Ta2NbW2Al4 (C2/m)

This crystal was modelled from Ta2NbW2Mo4 (C2/m) by replacing Mo by Al.

How was it computed?
r2SCAN: meta-GGA DFT (VASP), gave the structure
PBEsol: plane-wave DFT (Quantum ESPRESSO), relaxed for itself
PET-OMAD-S: machine-learned potential, relaxed for itself

Computing times, on virtual CPUs of a shared Intel Xeon server
Method | k-points | One run
r2SCAN (VASP) | 10×10×5 | not given
PBEsol (Quantum ESPRESSO) | 10×10×5 | 3.3 min on 16 CPUs
PET-OMAD-S | n/a | under 1 s on 1 CPU
PBEsol+DMFT (w2dynamics) | 10×6×10 | not given
One run is the wall time to compute the 9-atom cell from scratch, at fixed geometry with those k-points, plus any analysis of its bands, orbitals and charges, which differs between methods. DMFT's k-points and times are for primitive cells, which can have fewer atoms, and one run covers its bands and all the iterations of its loop.

The density of states is a broadened average over interpolated bands, and can be 20% or more from the value at the Fermi level itself.

Where are the atoms?
The crystal is monoclinic (C2/m). Its primitive cell in POSCAR format:
Ta2NbW2Al4
1.0
0 -3.4899 0
-6.627 1.7449 -0.0066
2.2033 0 -6.3265
Nb Al Ta W
1 4 2 2
Direct
0 0 0
0.7775 0.5549 0.6699
0.2225 0.4451 0.3301
0.5568 0.1136 0.3246
0.4432 0.8864 0.6754
0.8909 0.7819 0.3429
0.1091 0.2181 0.6571
0.6668 0.3335 0.9904
0.3332 0.6665 0.0096

What does the calculation predict?
Formation energy (eV/atom): r2SCAN gives −0.165, PBEsol gives −0.120, PET-OMAD-S gives −0.116
Volume per atom (Å³): r2SCAN gives 16.26, PBEsol gives 16.04, PET-OMAD-S gives 16.09
Bulk modulus (GPa): PET-OMAD-S gives 166
Density of states at E_F (states/eV per atom): r2SCAN gives 0.45, PBEsol gives 0.48

It has no band gap in r2SCAN, and the states at the Fermi level are mainly Ta d and W d. Dynamical mean-field theory (PBEsol+DMFT in w2dynamics; U = 3 eV and J = 0.48 eV on Nb d) describes the paramagnet at 600 K. Such results depend on U and J. The paramagnet is a Fermi liquid. It has a mass enhancement of 1.0 and no large unscreened d moment.

What is known of its stability?
At 0 K, PET-OMAD-S finds no imaginary vibration in a supercell of 18 atoms.